Zr2HfIn3 (P4/mmm)

This crystal was built from Sc2HfIn3 (P4/mmm) by replacing Sc by Zr.

Method
The geometry is from r2SCAN (500 eV cutoff) under symmetry constraints. Values from PBEsol follow a separate relaxation.

Computing times, on virtual CPUs of a shared Intel Xeon server
Method | k-points | One run
r2SCAN | 12×12×3 | 2.1 min on 1 CPU
PBEsol | 12×12×3 | 2.3 min on 1 CPU
r2SCAN+SOC | 12×12×3 | 3.5 min on 2 CPUs
HSE06 | 10×10×3 | 96 s on 6 CPUs
One run is the wall time to compute the 6-atom cell from scratch, at fixed geometry with those k-points, plus any analysis of its bands, orbitals and charges, which differs between methods.

The plasma energy is the unscreened one, from the bands' slopes on the Fermi surface, which was sampled on a fine grid of its own, and not on the k-mesh. It is not the plasmon's energy, which is shifted by transitions between bands. Among metals that have been measured, Drude fits to optical data mostly come within 10% of such values for simple and noble metals. They are up to about 40% lower for transition metals and their compounds, and lower still for strongly correlated ones. The mean over directions is a root mean square. Spin-orbit coupling can matter with Hf: in tests on metals with 5d elements, it lowered the plasma energy by 5% typically and 17% at most. The resistivity is only the part that phonons cause in a perfect, ordered crystal, by the Boltzmann equation with harmonic phonons and no thermal expansion. In tests, half of 74 compounds measured 1.1 to 2 times r2SCAN's value, or 1.2 to 2.1 times PBEsol's, in part from their defects. A quarter measured more, carbides often several times as much, and a few about a third less than was computed. Spin-orbit coupling is left out, and can matter with Hf: in tests with Ta, W, Re, Ir and Pt, leaving it out put the resistivity 4 to 36% low. The mean over directions is the inverse of the mean conductivity, and is near a polycrystal's value.

Structure
The crystal is tetragonal (P4/mmm). Its primitive cell in JSON:
{"lattice_angstrom": [[3.1321, 0.0, 0.0], [0.0, 3.1321, 0.0], [0.0, 0.0, 13.291]], "species": ["Zr", "Zr", "In", "In", "In", "Hf"], "fractional": [[0.0, 0.0, 0.333], [0.0, 0.0, 0.667], [0.5, 0.5, 0.5], [0.5, 0.5, 0.1652], [0.5, 0.5, 0.8348], [0.0, 0.0, 0.0]]}

Stability
At 0 K, r2SCAN finds no imaginary vibration in a supercell of 192 atoms.

Properties
Formation energy (eV/atom): r2SCAN gives −0.378, PBEsol gives −0.337
Volume per atom (Å³): r2SCAN gives 21.73, PBEsol gives 21.09
Resistivity from phonons at 300 K (mean over directions), in μΩ cm: r2SCAN gives 14.9, PBEsol gives 15.6
Drude plasma energy (mean over directions), in eV: r2SCAN gives 5.01, PBEsol gives 5.00

It has no band gap in r2SCAN, and the states at the Fermi level are mainly Zr d and Hf d. It has none in HSE06 either.